Relaxed structures: PtAgCu4

Biaxial strain was applied to PtAgCu4 in the (001) plane. Positive strain is tensile. Indices refer to the conventional cell of the ordered crystal (Pm). The atoms and the rest of the lattice relaxed, so that the only stress is the imposed one.

PtAgCu4 (Pm), -0.5% biaxial strain in the (001) plane, relaxed in PBEsol (VASP):
{"group": "Pm", "cell": {"a": 4.402, "b": 2.724, "c": 6.441, "beta": 95.5}, "sites": [["Ag", "1a", 0.6939, 0, 0.3348], ["Cu", "1a", 0.0051, 0, 0.0013], ["Cu", "1b", 0.1889, 0.5, 0.3178], ["Cu", "1b", 0.4982, 0.5, 0.9951], ["Cu", "1b", 0.8106, 0.5, 0.6872], ["Pt", "1a", 0.3035, 0, 0.6638]]}

PtAgCu4 (Pm), +0.5% biaxial strain in the (001) plane, relaxed in PBEsol (VASP):
{"group": "Pm", "cell": {"a": 4.447, "b": 2.752, "c": 6.389, "beta": 95.26}, "sites": [["Ag", "1a", 0.6913, 0, 0.3339], ["Cu", "1a", 0.0056, 0, 0.0013], ["Cu", "1b", 0.1862, 0.5, 0.3189], ["Cu", "1b", 0.4979, 0.5, 0.995], ["Cu", "1b", 0.8132, 0.5, 0.6864], ["Pt", "1a", 0.3057, 0, 0.6646]]}

PtAgCu4 (Pm), +1% biaxial strain in the (001) plane, relaxed in PBEsol (VASP):
{"group": "Pm", "cell": {"a": 4.469, "b": 2.765, "c": 6.363, "beta": 95.16}, "sites": [["Ag", "1a", 0.6902, 0, 0.3335], ["Cu", "1a", 0.0059, 0, 0.0013], ["Cu", "1b", 0.1849, 0.5, 0.3195], ["Cu", "1b", 0.4978, 0.5, 0.995], ["Cu", "1b", 0.8145, 0.5, 0.686], ["Pt", "1a", 0.3067, 0, 0.6649]]}

PtAgCu4 (Pm), +1% biaxial strain in the (001) plane, other dimensions held, relaxed in PBEsol (VASP):
{"group": "Pm", "cell": {"a": 4.469, "b": 2.765, "c": 6.416, "beta": 95.42}, "sites": [["Ag", "1a", 0.6905, 0, 0.3335], ["Cu", "1a", 0.0065, 0, 0.0013], ["Cu", "1b", 0.1856, 0.5, 0.3197], ["Cu", "1b", 0.4979, 0.5, 0.9945], ["Cu", "1b", 0.8136, 0.5, 0.6863], ["Pt", "1a", 0.306, 0, 0.6648]]}
